Relaxed structures: Zr3TiSb2As2

One point defect at a time was put into Zr3TiSb2As2: Sb-on-Ti antisite; Ti-on-As antisite (next to 3 Ti and 3 Zr); Ti-on-Sb antisite (next to 3 Ti and 3 Zr). The perfect cell has 32 atoms. Its lattice was held, and the atoms relaxed.

A neutral Sb-on-Ti antisite in Zr3TiSb2As2 (P3m1), 32-atom cell, relaxed in r2SCAN:
{"group": "P3m1", "cell": {"a": 7.779, "c": 13.175}, "sites": [["As", "1c", "2/3", "1/3", 0.1098], ["As", "1c", "2/3", "1/3", 0.5975], ["As", "3d", 0.165, 0.33, 0.5992], ["As", "3d", 0.1651, 0.3302, 0.1058], ["Sb", "1a", 0, 0, 0.2498], ["Sb", "1a", 0, 0, 0.8517], ["Sb", "1b", "1/3", "2/3", 0.3388], ["Sb", "3d", 0.0011, 0.5005, 0.8503], ["Sb", "3d", 0.3647, 0.1824, 0.3447], ["Ti", "3d", 0.0075, 0.5037, 0.2007], ["Zr", "1a", 0, 0, 0.4885], ["Zr", "1b", "1/3", "2/3", 0.7057], ["Zr", "1b", "1/3", "2/3", 0.9925], ["Zr", "3d", 0.0072, 0.5036, 0.4909], ["Zr", "3d", 0.3344, 0.1672, 0.7075], ["Zr", "3d", 0.3389, 0.1694, 0.9938]]}

A neutral Sb-on-Ti antisite in Zr3TiSb2As2 (P3m1), 32-atom cell, relaxed in PBEsol:
{"group": "P3m1", "cell": {"a": 7.676, "c": 13.094}, "sites": [["As", "1c", "2/3", "1/3", 0.1111], ["As", "1c", "2/3", "1/3", 0.5971], ["As", "3d", 0.1634, 0.3267, 0.1066], ["As", "3d", 0.1646, 0.3291, 0.5992], ["Sb", "1a", 0, 0, 0.2476], ["Sb", "1a", 0, 0, 0.8519], ["Sb", "1b", "1/3", "2/3", 0.3387], ["Sb", "3d", 0.0023, 0.5011, 0.8504], ["Sb", "3d", 0.3669, 0.1834, 0.3443], ["Ti", "3d", 0.0088, 0.5044, 0.2006], ["Zr", "1a", 0, 0, 0.487], ["Zr", "1b", "1/3", "2/3", 0.7053], ["Zr", "1b", "1/3", "2/3", 0.9941], ["Zr", "3d", 0.0076, 0.5038, 0.4911], ["Zr", "3d", 0.3348, 0.1674, 0.7074], ["Zr", "3d", 0.3402, 0.1701, 0.9938]]}

A neutral Ti-on-As antisite (next to 3 Ti and 3 Zr) in Zr3TiSb2As2 (P3m1), 32-atom cell, relaxed in r2SCAN:
{"group": "P3m1", "cell": {"a": 7.779, "c": 13.175}, "sites": [["As", "1b", "1/3", "2/3", 0.6022], ["As", "3d", 0.3338, 0.1669, 0.5932], ["As", "3d", 0.3395, 0.1698, 0.1026], ["Sb", "1a", 0, 0, 0.3493], ["Sb", "1c", "2/3", "1/3", 0.8626], ["Sb", "3d", 0.0078, 0.5039, 0.3298], ["Sb", "3d", 0.167, 0.334, 0.8507], ["Ti", "1b", "1/3", "2/3", 0.17], ["Ti", "1c", "2/3", "1/3", 0.205], ["Ti", "3d", 0.1462, 0.2923, 0.2052], ["Zr", "1a", 0, 0, 0.7058], ["Zr", "1a", 0, 0, 0.9947], ["Zr", "1c", "2/3", "1/3", 0.4816], ["Zr", "3d", 0.0354, 0.5177, 0.0058], ["Zr", "3d", 0.1715, 0.3429, 0.4847], ["Zr", "3d", 0.5041, 0.0082, 0.7086]]}

A neutral Ti-on-As antisite (next to 3 Ti and 3 Zr) in Zr3TiSb2As2 (P3m1), 32-atom cell, relaxed in PBEsol:
{"group": "P3m1", "cell": {"a": 7.676, "c": 13.094}, "sites": [["As", "1a", 0, 0, 0.6033], ["As", "3d", 0.0005, 0.5002, 0.593], ["As", "3d", 0.0072, 0.5036, 0.1029], ["Sb", "1b", "1/3", "2/3", 0.8641], ["Sb", "1c", "2/3", "1/3", 0.349], ["Sb", "3d", 0.1628, 0.3256, 0.33], ["Sb", "3d", 0.3334, 0.1667, 0.8508], ["Ti", "1a", 0, 0, 0.1683], ["Ti", "1b", "1/3", "2/3", 0.2047], ["Ti", "3d", 0.373, 0.1865, 0.2052], ["Zr", "1b", "1/3", "2/3", 0.4813], ["Zr", "1c", "2/3", "1/3", 0.7051], ["Zr", "1c", "2/3", "1/3", 0.9959], ["Zr", "3d", 0.1496, 0.2993, 0.0049], ["Zr", "3d", 0.1711, 0.3422, 0.7082], ["Zr", "3d", 0.3231, 0.1615, 0.4853]]}

A neutral Ti-on-Sb antisite (next to 3 Ti and 3 Zr) in Zr3TiSb2As2 (P3m1), 32-atom cell, relaxed in r2SCAN:
{"group": "P3m1", "cell": {"a": 7.779, "c": 13.175}, "sites": [["As", "1c", "2/3", "1/3", 0.089], ["As", "1c", "2/3", "1/3", 0.5914], ["As", "3d", 0.1665, 0.3331, 0.6], ["As", "3d", 0.1744, 0.3488, 0.1285], ["Sb", "1a", 0, 0, 0.8501], ["Sb", "3d", 0.0002, 0.5001, 0.8582], ["Sb", "3d", 0.3322, 0.1661, 0.3437], ["Ti", "1a", 0, 0, 0.208], ["Ti", "1b", "1/3", "2/3", 0.2676], ["Ti", "3d", 0.5247, 0.0493, 0.2053], ["Zr", "1a", 0, 0, 0.4875], ["Zr", "1b", "1/3", "2/3", 0.0025], ["Zr", "1b", "1/3", "2/3", 0.711], ["Zr", "3d", 0.0081, 0.504, 0.4862], ["Zr", "3d", 0.3119, 0.156, 0.0026], ["Zr", "3d", 0.3394, 0.1697, 0.7108]]}

A neutral Ti-on-Sb antisite (next to 3 Ti and 3 Zr) in Zr3TiSb2As2 (P3m1), 32-atom cell, relaxed in PBEsol:
{"group": "P3m1", "cell": {"a": 7.676, "c": 13.094}, "sites": [["As", "1c", "2/3", "1/3", 0.0851], ["As", "1c", "2/3", "1/3", 0.5891], ["As", "3d", 0.1664, 0.3328, 0.6006], ["As", "3d", 0.1744, 0.3487, 0.1298], ["Sb", "1a", 0, 0, 0.8485], ["Sb", "3d", 0.3324, 0.1662, 0.3435], ["Sb", "3d", 0.5001, 0.0002, 0.8592], ["Ti", "1a", 0, 0, 0.2079], ["Ti", "1b", "1/3", "2/3", 0.2693], ["Ti", "3d", 0.5258, 0.0517, 0.2042], ["Zr", "1a", 0, 0, 0.4877], ["Zr", "1b", "1/3", "2/3", 0.004], ["Zr", "1b", "1/3", "2/3", 0.711], ["Zr", "3d", 0.0108, 0.5054, 0.486], ["Zr", "3d", 0.3078, 0.1539, 0.0033], ["Zr", "3d", 0.3417, 0.1708, 0.7102]]}
